Relaxed structures: Mg2CdZnTe4

Biaxial strain was applied to Mg2CdZnTe4 in the (001) plane. Positive strain is tensile. The atoms and the rest of the lattice relaxed, so that the only stress is the imposed one.

Mg2CdZnTe4 (I-42m), -2% biaxial strain in the (001) plane, relaxed in HSE06 (VASP):
{"group": "I-42m", "cell": {"a": 6.283, "c": 26.211}, "sites": [["Cd", "4c", 0, 0.5, 0], ["Mg", "4d", 0, 0.5, 0.25], ["Mg", "4e", 0, 0, 0.1271], ["Te", "8i", 0.2404, 0.2404, 0.6864], ["Te", "8i", 0.2442, 0.2442, 0.4338], ["Zn", "4e", 0, 0, 0.3749]]}

Mg2CdZnTe4 (I-42m), -2% biaxial strain in the (001) plane, relaxed in PBEsol (VASP):
{"group": "I-42m", "cell": {"a": 6.244, "c": 26.016}, "sites": [["Cd", "4c", 0, 0.5, 0], ["Mg", "4d", 0, 0.5, 0.25], ["Mg", "4e", 0, 0, 0.127], ["Te", "8i", 0.2377, 0.2377, 0.6857], ["Te", "8i", 0.2433, 0.2433, 0.4342], ["Zn", "4e", 0, 0, 0.3759]]}

Mg2CdZnTe4 (I-42m), -2% biaxial strain in the (001) plane, relaxed in r2SCAN (VASP):
{"group": "I-42m", "cell": {"a": 6.276, "c": 26.187}, "sites": [["Cd", "4c", 0, 0.5, 0], ["Mg", "4d", 0, 0.5, 0.25], ["Mg", "4e", 0, 0, 0.1272], ["Te", "8i", 0.2394, 0.2394, 0.6862], ["Te", "8i", 0.2438, 0.2438, 0.4337], ["Zn", "4e", 0, 0, 0.3752]]}

Mg2CdZnTe4 (I-42m), -1% biaxial strain in the (001) plane, relaxed in HSE06 (VASP):
{"group": "I-42m", "cell": {"a": 6.347, "c": 25.895}, "sites": [["Cd", "4c", 0, 0.5, 0], ["Mg", "4d", 0, 0.5, 0.25], ["Mg", "4e", 0, 0, 0.1271], ["Te", "8i", 0.2404, 0.2404, 0.6864], ["Te", "8i", 0.2441, 0.2441, 0.4337], ["Zn", "4e", 0, 0, 0.3749]]}

Mg2CdZnTe4 (I-42m), -1% biaxial strain in the (001) plane, relaxed in PBEsol (VASP):
{"group": "I-42m", "cell": {"a": 6.308, "c": 25.688}, "sites": [["Cd", "4c", 0, 0.5, 0], ["Mg", "4d", 0, 0.5, 0.25], ["Mg", "4e", 0, 0, 0.1269], ["Te", "8i", 0.2379, 0.2379, 0.6857], ["Te", "8i", 0.243, 0.243, 0.4342], ["Zn", "4e", 0, 0, 0.3757]]}

Mg2CdZnTe4 (I-42m), -1% biaxial strain in the (001) plane, relaxed in r2SCAN (VASP):
{"group": "I-42m", "cell": {"a": 6.34, "c": 25.871}, "sites": [["Cd", "4c", 0, 0.5, 0], ["Mg", "4d", 0, 0.5, 0.25], ["Mg", "4e", 0, 0, 0.1272], ["Te", "8i", 0.2395, 0.2395, 0.6862], ["Te", "8i", 0.2436, 0.2436, 0.4336], ["Zn", "4e", 0, 0, 0.3751]]}

Mg2CdZnTe4 (I-42m), +1% biaxial strain in the (001) plane, relaxed in HSE06 (VASP):
{"group": "I-42m", "cell": {"a": 6.476, "c": 25.247}, "sites": [["Cd", "4c", 0, 0.5, 0], ["Mg", "4d", 0, 0.5, 0.25], ["Mg", "4e", 0, 0, 0.1272], ["Te", "8i", 0.2404, 0.2404, 0.6864], ["Te", "8i", 0.2439, 0.2439, 0.4336], ["Zn", "4e", 0, 0, 0.3747]]}

Mg2CdZnTe4 (I-42m), +1% biaxial strain in the (001) plane, relaxed in PBEsol (VASP):
{"group": "I-42m", "cell": {"a": 6.435, "c": 25.004}, "sites": [["Cd", "4c", 0, 0.5, 0], ["Mg", "4d", 0, 0.5, 0.25], ["Mg", "4e", 0, 0, 0.1271], ["Te", "8i", 0.2378, 0.2378, 0.6857], ["Te", "8i", 0.2428, 0.2428, 0.434], ["Zn", "4e", 0, 0, 0.3757]]}

Mg2CdZnTe4 (I-42m), +1% biaxial strain in the (001) plane, relaxed in r2SCAN (VASP):
{"group": "I-42m", "cell": {"a": 6.468, "c": 25.209}, "sites": [["Cd", "4c", 0, 0.5, 0], ["Mg", "4d", 0, 0.5, 0.25], ["Mg", "4e", 0, 0, 0.1271], ["Te", "8i", 0.2396, 0.2396, 0.6863], ["Te", "8i", 0.2432, 0.2432, 0.4335], ["Zn", "4e", 0, 0, 0.3748]]}

Mg2CdZnTe4 (I-42m), +2% biaxial strain in the (001) plane, relaxed in HSE06 (VASP):
{"group": "I-42m", "cell": {"a": 6.54, "c": 24.912}, "sites": [["Cd", "4c", 0, 0.5, 0], ["Mg", "4d", 0, 0.5, 0.25], ["Mg", "4e", 0, 0, 0.1272], ["Te", "8i", 0.2404, 0.2404, 0.6865], ["Te", "8i", 0.2438, 0.2438, 0.4335], ["Zn", "4e", 0, 0, 0.3746]]}

Mg2CdZnTe4 (I-42m), +2% biaxial strain in the (001) plane, relaxed in PBEsol (VASP):
{"group": "I-42m", "cell": {"a": 6.499, "c": 24.649}, "sites": [["Cd", "4c", 0, 0.5, 0], ["Mg", "4d", 0, 0.5, 0.25], ["Mg", "4e", 0, 0, 0.1272], ["Te", "8i", 0.2378, 0.2378, 0.6857], ["Te", "8i", 0.2427, 0.2427, 0.434], ["Zn", "4e", 0, 0, 0.3757]]}

Mg2CdZnTe4 (I-42m), +2% biaxial strain in the (001) plane, relaxed in r2SCAN (VASP):
{"group": "I-42m", "cell": {"a": 6.532, "c": 24.864}, "sites": [["Cd", "4c", 0, 0.5, 0], ["Mg", "4d", 0, 0.5, 0.25], ["Mg", "4e", 0, 0, 0.1272], ["Te", "8i", 0.2396, 0.2396, 0.6863], ["Te", "8i", 0.2432, 0.2432, 0.4334], ["Zn", "4e", 0, 0, 0.3748]]}

Mg2CdZnTe4 (I-42m), +2% biaxial strain in the (001) plane, other dimensions held, relaxed in HSE06 (VASP):
{"group": "I-42m", "cell": {"a": 6.54, "c": 25.578}, "sites": [["Cd", "4c", 0, 0.5, 0], ["Mg", "4d", 0, 0.5, 0.25], ["Mg", "4e", 0, 0, 0.1268], ["Te", "8i", 0.2406, 0.2406, 0.6864], ["Te", "8i", 0.2436, 0.2436, 0.4338], ["Zn", "4e", 0, 0, 0.3746]]}

Mg2CdZnTe4 (I-42m), +2% biaxial strain in the (001) plane, other dimensions held, relaxed in PBEsol (VASP):
{"group": "I-42m", "cell": {"a": 6.499, "c": 25.351}, "sites": [["Cd", "4c", 0, 0.5, 0], ["Mg", "4d", 0, 0.5, 0.25], ["Mg", "4e", 0, 0, 0.1267], ["Te", "8i", 0.238, 0.238, 0.6856], ["Te", "8i", 0.2423, 0.2423, 0.4342], ["Zn", "4e", 0, 0, 0.3756]]}

Mg2CdZnTe4 (I-42m), +2% biaxial strain in the (001) plane, other dimensions held, relaxed in r2SCAN (VASP):
{"group": "I-42m", "cell": {"a": 6.532, "c": 25.549}, "sites": [["Cd", "4c", 0, 0.5, 0], ["Mg", "4d", 0, 0.5, 0.25], ["Mg", "4e", 0, 0, 0.1268], ["Te", "8i", 0.2398, 0.2398, 0.6862], ["Te", "8i", 0.2429, 0.2429, 0.4336], ["Zn", "4e", 0, 0, 0.3747]]}
